Relaxed structures: HfZrSi2O8

A uniaxial stress strained HfZrSi2O8 along [001]. Positive strain is tensile. The atoms and the rest of the lattice relaxed, so that the only stress is the imposed one.

HfZrSi2O8 (I-4), -2% uniaxial strain along [001], relaxed in PBEsol (Quantum ESPRESSO):
{"group": "I-4", "cell": {"a": 4.752, "c": 10.226}, "sites": [["Hf", "2b", 0, 0, 0.5], ["O", "8g", 0.157, 0.7601, 0.3297], ["O", "8g", 0.1589, 0.26, 0.9212], ["Si", "2a", 0, 0, 0], ["Si", "2c", 0, 0.5, 0.25], ["Zr", "2d", 0, 0.5, 0.75]]}

HfZrSi2O8 (I-4), -1% uniaxial strain along [001], relaxed in PBEsol (Quantum ESPRESSO):
{"group": "I-4", "cell": {"a": 4.739, "c": 10.33}, "sites": [["Hf", "2b", 0, 0, 0.5], ["O", "8g", 0.1576, 0.7602, 0.3293], ["O", "8g", 0.1595, 0.2601, 0.9216], ["Si", "2a", 0, 0, 0], ["Si", "2c", 0, 0.5, 0.25], ["Zr", "2d", 0, 0.5, 0.75]]}

HfZrSi2O8 (I-4), +1% uniaxial strain along [001], relaxed in PBEsol (Quantum ESPRESSO):
{"group": "I-4", "cell": {"a": 4.716, "c": 10.539}, "sites": [["Hf", "2b", 0, 0, 0.5], ["O", "8g", 0.1588, 0.7603, 0.3285], ["O", "8g", 0.1608, 0.2603, 0.9224], ["Si", "2a", 0, 0, 0], ["Si", "2c", 0, 0.5, 0.25], ["Zr", "2d", 0, 0.5, 0.75]]}

HfZrSi2O8 (I-4), +2% uniaxial strain along [001], relaxed in PBEsol (Quantum ESPRESSO):
{"group": "I-4", "cell": {"a": 4.706, "c": 10.643}, "sites": [["Hf", "2b", 0, 0, 0.5], ["O", "8g", 0.1595, 0.7603, 0.328], ["O", "8g", 0.1614, 0.2603, 0.9229], ["Si", "2a", 0, 0, 0], ["Si", "2c", 0, 0.5, 0.25], ["Zr", "2d", 0, 0.5, 0.75]]}

HfZrSi2O8 (I-4), +2% uniaxial strain along [001], other dimensions held, relaxed in PBEsol (Quantum ESPRESSO):
{"group": "I-4", "cell": {"a": 4.728, "c": 10.643}, "sites": [["Hf", "2b", 0, 0, 0.5], ["O", "8g", 0.1592, 0.7604, 0.3277], ["O", "8g", 0.1612, 0.2603, 0.9231], ["Si", "2a", 0, 0, 0], ["Si", "2c", 0, 0.5, 0.25], ["Zr", "2d", 0, 0.5, 0.75]]}
